Crystal record: ZrScAg3Hg3 (Pm)

This crystal was derived from ThHg3 (P63/mmc) by replacing Th by Sc, then replacing 50% of the Sc by Zr in an ordered pattern, then replacing 50% of the Hg by Ag in an ordered pattern.

How was it computed?
Our DFT code relaxed the cell in r2SCAN, with our DFT code's soft PAW datasets, plane waves to 500 eV, Gaussian smearing of 0.1 eV. That geometry also served for LDA (VASP). A copy was also relaxed with PBEsol (our DFT code) and the machine-learned potential MACE-MPA-0.

Computing times, on virtual CPUs of a shared Intel Xeon (Granite Rapids) server
Method | k-points | One run
r2SCAN (our DFT code) | 7×7×8 | 3.4 min on 4 CPUs
r2SCAN (VASP) | 7×7×8 | not given
PBEsol (our DFT code) | 7×7×8 | 3.5 min on 2 CPUs
LDA (VASP) | 7×7×8 | not given
r2SCAN+D3(BJ) (our DFT code) | 7×7×8 | 3.3 min on 2 CPUs
MACE-MPA-0 | n/a | under 1 s on 1 CPU
One run is the wall time to compute the 8-atom cell from scratch, at fixed geometry with those k-points, plus any analysis of its bands, orbitals and charges, which differs between methods.

The density of states is a broadened average over interpolated bands, and can be 20% or more from the value at the Fermi level itself.

Where are the atoms?
The crystal is monoclinic (Pm). Its primitive cell in extended XYZ format, in Å:
8
Lattice="6.6086 0.0181 0 -3.2893 5.1094 0 0 0 4.7024" pbc="T T T"
Ag 3.332 3.418 1.176
Ag -1.753 4.106 3.527
Ag -0.006 1.759 3.527
Hg 1.809 4.11 3.527
Hg 1.498 0.909 1.176
Hg 5.07 1.081 1.176
Zr 0.057 3.691 1.176
Sc 3.27 1.437 3.527

What is known of its stability?
At 0 K, MACE-MPA-0 finds no imaginary vibration in a supercell of 64 atoms. Its r2SCAN energy of mixing from ZrScHg6 and ZrScAg6 in the P-6m2 structure is −43 meV/atom.

What does the calculation predict?
Method | Formation energy (eV/atom) | Volume per atom (Å³) | Bulk modulus (GPa) | Density of states within 0.4 eV of E_F (states/eV per atom)
r2SCAN | −0.169 | 19.88 | n/a | 0.57
PBEsol | −0.225 | 19.21 | n/a | 0.61
MACE-MPA-0 | −0.139 | 20.43 | 69 | n/a
LDA | n/a | n/a | n/a | 0.62

It has no band gap in r2SCAN.